Orthorhombic BaCo2CO from first principles

The starting structure is that of BaFe2N2 (I4/mcm), with Fe replaced by Co and N replaced by equal parts of C and O in one ordered arrangement.

Method
The geometry is from PBE (VASP, 520 eV cutoff) under symmetry constraints. Values from the machine-learned potential PET-OMat-S follow a separate relaxation.

Computing times, on virtual CPUs of a shared server
Method | k-points | One run
PBE (VASP) | 6×6×6 | 3.4 min on 8 CPUs
PET-OMat-S | n/a | under 1 s on 1 CPU
One run is the wall time to compute the 10-atom cell from scratch, at fixed geometry with those k-points, plus any analysis of its bands, orbitals and charges, which differs between methods.

A machine-learned potential finds that this structure, once disturbed, distorts and gains at least 52 meV per atom. The density of states is a broadened average over interpolated bands, and can be 20% or more from the value at the Fermi level itself. The formation energy's elemental references include diamond-cubic C. The spins were started parallel, and another order may lie lower.

Structure
Orthorhombic, Fmmm (No. 69), with a = 8.645 Å, b = 8.869 Å, c = 9.039 Å
C 8g (0.161, 0, 0)
O 8h (0, 0.334, 0)
Co 8h (0, 0.131, 0), 8g (0.362, 0, 0)
Ba 8f (1/4, 1/4, 1/4)

Properties
Method | Formation energy (eV/atom) | Spin moment per atom (μB) | Volume per atom (Å³) | Density of states at E_F (states/eV per atom)
PBE | −0.477 | 0.02 | 17.33 | 0.47
PET-OMat-S | n/a | n/a | 17.49 | n/a

It has no band gap in PBE, and the states at the Fermi level are mainly Co d.

Stability
At 0 K, PET-OMat-S finds it unstable, with imaginary vibration at the zone centre (down to 32i cm⁻¹).